Relaxed structures: CoV2O6

One point defect at a time was put into CoV2O6: V vacancy; V interstitial; F interstitial. The perfect cell has 27 atoms. Its lattice was held, and the atoms relaxed.

CoV2O6 (C2/m), spin-polarized, relaxed in PBEsol (Quantum ESPRESSO):
{"group": "C2/m", "cell": {"a": 9.827, "b": 3.26, "c": 6.963, "beta": 90.01}, "sites": [["Co", "2a", 0, 0, 0], ["O", "4i", 0.0855, 0.5, 0.137], ["O", "4i", 0.1449, 0, 0.8197], ["O", "4i", 0.1813, 0, 0.4119], ["V", "4i", 0.2122, 0.5, 0.304]]}

A neutral V vacancy in CoV2O6 (C2/m), 27-atom cell, spin-polarized, relaxed in PBEsol (Quantum ESPRESSO):
26
Lattice="1.3017 0 -6.8406 4.8272 -4.8893 0.9178 -4.8272 -4.8893 -0.9178" pbc="T T T"
Co 1.313 -6.703 -6.787
O -0.337 -6.757 -5.905
O 1.919 -1.576 -5.899
O 1.886 -5.532 -5.825
O -0.191 -3.229 -5.762
O 2.073 -8.275 -5.741
V -1.916 -6.58 -5.391
O 4.686 -4.885 -5.185
V -1.794 -3.285 -5.222
O -2.204 -4.988 -4.629
O 2.552 -6.68 -3.618
O 2.408 -2.95 -3.458
O -1.171 -3.341 -3.138
O -1.037 -6.487 -2.865
V -1.656 -4.911 -2.399
O 3.556 -4.853 -2.122
O -3.265 -4.941 -1.97
V 3.028 -6.523 -1.76
V 3.084 -3.256 -1.606
O -0.7 -1.668 -1.231
O -0.593 -8.162 -1.092
O 1.545 -6.597 -1.072
O -0.759 -4.736 -0.968
O 1.607 -3.339 -0.857
Co -0.123 -3.068 -0.116
Co 4.771 -4.882 0.842

A neutral F interstitial in CoV2O6 (C2/m), 27-atom cell, spin-polarized, relaxed in PBEsol (Quantum ESPRESSO):
28
Lattice="1.3017 0 -6.8406 4.8272 -4.8893 0.9178 -4.8272 -4.8893 -0.9178" pbc="T T T"
Co 1.303 -3.337 -6.8
Co 1.303 -0.05 -6.8
O -0.31 -6.582 -5.91
O 1.997 -8.2 -5.785
O 1.997 -4.965 -5.785
O -0.308 -3.374 -5.83
O 1.961 -1.693 -5.772
V -1.853 -6.582 -5.321
V -1.86 -3.333 -5.282
O 4.519 -4.901 -4.912
O -2.324 -4.968 -4.666
V 2.967 -4.943 -4.364
O 2.53 -6.582 -3.757
O 2.503 -3.307 -3.748
F 0.234 -1.693 -3.351
O -1.202 -6.582 -3.189
O -1.389 -3.413 -3.157
V -1.693 -4.995 -2.456
O 3.438 -4.862 -2.239
O -3.232 -5.019 -1.862
V 3.409 -6.582 -1.562
V 3.135 -3.281 -1.538
O -0.649 -8.204 -1.101
O -0.649 -4.96 -1.101
O 1.748 -6.582 -1.043
O -0.702 -1.693 -0.954
O 1.596 -3.256 -0.944
Co 0.139 -6.582 -0.093
